V4Cr2O9F3 (Amm2)

The starting structure is that of V2O3F (Amm2), with the V on one of its sites replaced by Cr.

Method
VASP relaxed the atoms and the lattice in PBE+U, with PBE PAW potentials (O, F, V_pv, Cr_pv), a 520 eV cutoff, Gaussian smearing of 0.05 eV, U = 3.25 eV on V d, U = 3.7 eV on Cr d and 3×5×5 k-points along the computed cell's own vectors. r2SCAN was run once at that geometry, with no U, from the same starting spins. Its potential for Cr has the 3p shell in the core. The spins are collinear and spin–orbit coupling is left out, so no moment has an orbital part. An atom's moment is the part within a sphere round it, so the atoms' moments needn't add up to the cell's. In a test, such moments on V to Ni lay typically 0.2 to 0.4 μB from measured ordered moments. In a test, a search of spin orders like the one below ended with antiparallel spins for three in four known antiferromagnets, and with parallel ones for seven in eight ferromagnets.

Computing times, on virtual CPUs of a shared Intel Xeon server
Method | k-points | Work | Runs | Total CPU time
PBE+U (VASP) | 3×5×5 | 1 cell of 18 atoms, relaxed | 6 | 2.9 h
r2SCAN (VASP) | 3×5×5 | 1 cell of 18 atoms, fixed geometry | 1 | 47 min
A total includes any relaxation, mostly from another method's geometry, and further runs for band edges, spin states, other properties or references, whose cells and meshes can differ.

In a metal, r2SCAN tends to overstate moments. The PBE+U formation energy is against the pure elements, each relaxed by the same method but with no U on V or Cr. It includes the fitted corrections of Wang et al. (2021) that the Materials Project uses: −0.687 eV for each O, −0.462 eV for each F, −1.700 eV for each V and −1.999 eV for each Cr. In a test on known compounds, such values lay typically 0.05 eV per atom from measured enthalpies, and over 0.18 in one case of ten. It doesn't show whether the crystal is stable against other compounds.

Results
Net spin moment of the 18-atom cell: PBE+U gives 11.00 μB, r2SCAN gives 11.00 μB
Formation energy: PBE+U gives −2.581 eV/atom
Volume: PBE+U gives 10.83 Å³ per atom

In PBE+U the state given has parallel spins, and no gap or one of under 0.1 eV. Its spins started with sizes of 3 μB on V and 4 μB on Cr. The crystal was first relaxed from a start with parallel spins, and two other patterns of signs were then tried at that geometry. The first state is the one given. The nearest other had antiparallel spins that don't cancel, with a net moment of 1.00 μB for this cell, and lay 40 meV per atom of Cr or V above it. An order that wasn't tried may lie lower. The relaxation kept the symmetry of the atoms and their starting spins. Any distortions of under 0.02 Å were then averaged out.

Structure
The crystal is orthorhombic (Amm2). Its 18-atom cell in fractional coordinates:
a, b, c = 9.179, 4.614, 4.614 Å; α, β, γ = 86.38°, 90°, 90°
O 0.8332 0.81 0.81
O 0.1668 0.81 0.81
O 0.3385 0.3034 0.7012
O 0.6615 0.3034 0.7012
O 0 0.3031 0.7152
O 0.3385 0.7012 0.3034
O 0.6615 0.7012 0.3034
O 0 0.7152 0.3031
O 0.5 0.1935 0.1935
F 0.5 0.7981 0.7981
F 0.1682 0.2017 0.2017
F 0.8318 0.2017 0.2017
V 0.3305 0.9946 0.9946
V 0.6695 0.9946 0.9946
V 0 0.9756 0.9756
V 0.5 0.458 0.458
Cr 0.1674 0.5175 0.5175
Cr 0.8326 0.5175 0.5175

Spin moments in μB, in the same order of atoms:
PBE+U: −0.10 −0.10 −0.09 −0.09 −0.09 −0.09 −0.09 −0.09 −0.09 0.00 0.00 0.00 1.58 1.58 1.20 1.14 2.98 2.98
r2SCAN: −0.10 −0.10 −0.09 −0.09 −0.07 −0.09 −0.09 −0.07 −0.09 0.01 0.01 0.01 1.55 1.55 1.26 1.13 2.91 2.91